Hexagonal V2GaP from first principles

V2GaP was built from V2GaN (P63/mmc) by replacing N by P.

How was it computed?
Quantum ESPRESSO relaxed the cell in PBE, with GBRV 1.5 ultrasoft PBE pseudopotentials, cutoffs of 50 Ry for the orbitals and 400 Ry for the density, and Gaussian smearing of 0.1 eV. That geometry also served for SCAN (VASP). A copy was also relaxed with the machine-learned potential PET-MAD-S 1.6.

Computing times, on virtual CPUs of a shared server
Method | k-points | One run
PBE (Quantum ESPRESSO) | 13×13×3 | 94 s on 6 CPUs
SCAN (VASP) | 13×13×3 | not given
PET-MAD-S 1.6 | n/a | under 1 s on 1 CPU
One run is the wall time to compute the 8-atom cell from scratch, at fixed geometry with those k-points, plus any analysis of its bands, orbitals and charges, which differs between methods.

The density of states is a broadened average over interpolated bands, and can be 20% or more from the value at the Fermi level itself. The formation energy's elemental references include orthorhombic P.

Where are the atoms?
{"space_group": "P63/mmc (No. 194)", "abc_angstrom": [3.347, 3.347, 12.178], "angles": [90, 90, 120], "sites": [["P", "2a", 0, 0, 0], ["V", "4f", 0.3333, 0.6667, 0.1019], ["Ga", "2d", 0.6667, 0.3333, 0.25]]}

What does the calculation predict?
Formation energy (eV/atom): PBE gives −0.413, PET-MAD-S 1.6 gives −0.444
Volume per atom (Å³): PBE gives 14.77, PET-MAD-S 1.6 gives 14.57
Bulk modulus (GPa): PET-MAD-S 1.6 gives 138
Density of states within 0.4 eV of E_F (states/eV per atom): PBE gives 0.63, SCAN gives 0.55

It has no band gap in PBE, and the states at the Fermi level are mainly V d.

What is known of its stability?
At 0 K, PET-MAD-S 1.6 finds no imaginary vibration in a supercell of 32 atoms.